Relaxed structures: SrRh2SiGe

Films of SrRh2SiGe with (110) faces were cut to different thicknesses. Each has the bulk's composition, and bare surfaces. Indices refer to the conventional cell of the ordered crystal (Cmme). On the tetragonal axes of the simpler crystal in which Si and Ge aren't told apart, (110) is of the type {100}. The in-plane lattice was held at the bulk's, and all atoms relaxed.

The (110) surface of SrRh2SiGe (P4/nmm), 4.2 Å film, relaxed in r2SCAN:
10
Lattice="10.0248 0 0 0 4.2455 0 0 0 15.1137" pbc="T T F"
Sr 2.502 2.133 6.267
Ge 5.109 0.01 6.517
Rh 6.395 2.133 6.591
Rh 9.7 0.01 6.706
Si 8.731 2.133 6.734
Si 1.294 0.01 8.38
Rh 0.325 2.133 8.408
Rh 3.63 0.01 8.523
Ge 4.916 2.133 8.597
Sr 7.523 0.01 8.846

The (110) surface of SrRh2SiGe (P4/nmm), 4.2 Å film, relaxed in PBEsol:
10
Lattice="9.9937 0 0 0 4.2106 0 0 0 15.1137" pbc="T T F"
Sr 2.457 2.115 6.309
Ge 5.102 0.01 6.528
Rh 6.371 2.115 6.595
Rh 9.698 0.01 6.695
Si 8.708 2.115 6.706
Si 1.285 0.01 8.408
Rh 0.296 2.115 8.418
Rh 3.622 0.01 8.519
Ge 4.891 2.116 8.586
Sr 7.536 0.01 8.805

The (110) surface of SrRh2SiGe (P4/nmm), 6.3 Å film, relaxed in r2SCAN:
15
Lattice="10.0248 0 0 0 4.2455 0 0 0 17.2274" pbc="T T F"
Sr 2.443 2.135 6.402
Ge 5.09 0.012 6.476
Rh 6.384 2.135 6.481
Si 8.83 2.135 6.555
Rh 9.879 0.012 6.729
Si 1.236 0.012 8.614
Rh 3.703 0.012 8.614
Sr 7.506 0.012 8.614
Rh 0.069 2.135 8.614
Ge 5.09 2.135 8.614
Rh 9.879 0.012 10.499
Rh 6.384 2.135 10.747
Si 8.83 2.135 10.672
Ge 5.09 0.012 10.751
Sr 2.443 2.135 10.825

The (110) surface of SrRh2SiGe (P4/nmm), 6.3 Å film, relaxed in PBEsol:
15
Lattice="9.9937 0 0 0 4.2106 0 0 0 17.2274" pbc="T T F"
Sr 2.429 2.118 6.441
Ge 5.081 0.012 6.487
Rh 6.369 2.117 6.486
Si 8.787 2.118 6.566
Rh 9.851 0.012 6.738
Si 1.246 0.012 8.614
Rh 3.691 0.012 8.614
Sr 7.482 0.012 8.614
Rh 0.067 2.118 8.614
Ge 5.079 2.118 8.614
Rh 9.851 0.012 10.489
Ge 5.081 0.012 10.74
Rh 6.369 2.118 10.741
Si 8.787 2.118 10.662
Sr 2.429 2.118 10.786

The (110) surface of SrRh2SiGe (P4/nmm), 8.5 Å film, relaxed in r2SCAN:
20
Lattice="10.0248 0 0 0 4.2455 0 0 0 19.3412" pbc="T T F"
Ge 5.162 0.014 6.355
Sr 2.445 2.137 6.392
Rh 6.492 2.137 6.354
Si 8.843 2.137 6.63
Rh 9.835 0.014 6.801
Rh 3.757 0.014 8.506
Ge 5.133 2.137 8.464
Si 1.265 0.014 8.616
Sr 7.447 0.014 8.676
Rh 0.04 2.137 8.691
Rh 9.985 0.014 10.65
Sr 2.578 2.137 10.665
Si 8.76 2.137 10.726
Rh 6.268 2.137 10.835
Ge 4.892 0.014 10.877
Rh 0.19 2.137 12.54
Si 1.182 0.014 12.712
Sr 7.58 0.014 12.949
Rh 3.533 0.014 12.987
Ge 4.862 2.137 12.986

The (110) surface of SrRh2SiGe (P4/nmm), 8.5 Å film, relaxed in PBEsol:
20
Lattice="9.9937 0 0 0 4.2106 0 0 0 19.3412" pbc="T T F"
Ge 5.15 0.014 6.382
Sr 2.427 2.12 6.439
Rh 6.459 2.12 6.387
Si 8.805 2.12 6.647
Rh 9.822 0.014 6.813
Rh 3.742 0.014 8.514
Ge 5.121 2.12 8.498
Si 1.274 0.014 8.631
Sr 7.432 0.014 8.677
Rh 0.044 2.12 8.697
Rh 9.949 0.014 10.644
Sr 2.562 2.12 10.664
Si 8.72 2.12 10.71
Ge 4.873 0.014 10.843
Rh 6.252 2.12 10.827
Rh 0.171 2.12 12.528
Si 1.189 0.014 12.694
Sr 7.567 0.014 12.902
Rh 3.534 0.014 12.954
Ge 4.843 2.12 12.959
